Computed properties of CoAg2Cu3 (P3m1)

CoAg2Cu3 was built from RuAg2Cu3 (P3m1; itself made from Cu by substitution) by replacing Ru by Co.

We optimised the atoms and lattice with plane-wave r2SCAN in VASP, keeping the symmetry. For comparison we relaxed it with PBEsol (VASP) and the machine-learned potential MACE-MPA-0.

Computing times, on virtual CPUs of a shared Intel Xeon server
Method | k-points | One run
r2SCAN (VASP) | 15×15×3 | not given
PBEsol (VASP) | 15×15×3 | not given
MS-PBEl (VASP) | 15×15×3 | not given
MACE-MPA-0 | n/a | under 1 s on 1 CPU
PBEsol+DMFT (w2dynamics) | 22×22×4 | 5 min on 16 CPUs
One run is the wall time to compute the 6-atom cell from scratch, at fixed geometry with those k-points, plus any analysis of its bands, orbitals and charges, which differs between methods. DMFT's k-points and times are for primitive cells, which can have fewer atoms, and one run covers its bands and all the iterations of its loop.

r2SCAN tends to overstate a metal's moments. The density of states is a broadened average over interpolated bands, and can be 20% or more from the value at the Fermi level itself. Bulk CoAg2Cu3 was computed with parallel spins. At its relaxed geometry under PBEsol, the lower of two antiparallel starts ends within 15 meV per magnetic atom, so the true order is left open.

Property | r2SCAN | PBEsol | MACE-MPA-0
Formation energy (eV/atom) | 0.211 | 0.211 | 0.213
Spin moment per atom (μB) | 0.32 | 0.27 | n/a
Volume per atom (Å³) | 13.57 | 13.17 | 14.08
Bulk modulus (GPa) | n/a | n/a | 114
Density of states at E_F (states/eV per atom) | 0.43 | 0.56 | n/a

It has no band gap in r2SCAN, and the states at the Fermi level are mainly Co d and Cu d. Dynamical mean-field theory (PBEsol+DMFT in w2dynamics; U = 7.3 eV and J = 0.88 eV on Co d) describes the paramagnet at 600 K. Such results depend on U and J. The paramagnet is a metal whose quasiparticles are damped, so its mass enhancement is rough. It has a mass enhancement of 3.9 and unscreened d moments of up to 1.4 μB.

At 0 K, MACE-MPA-0 finds no imaginary vibration at the zone centre. In r2SCAN it is unstable against its elements.

Trigonal, P3m1 (No. 156), with a = 2.674 Å, c = 13.143 Å
Cu 1a (0, 0, 0.4099), 1a (0, 0, 0.7576), 1b (1/3, 2/3, 0.9087)
Co 1b (1/3, 2/3, 0.2578)
Ag 1a (0, 0, 0.0823), 1b (1/3, 2/3, 0.5839)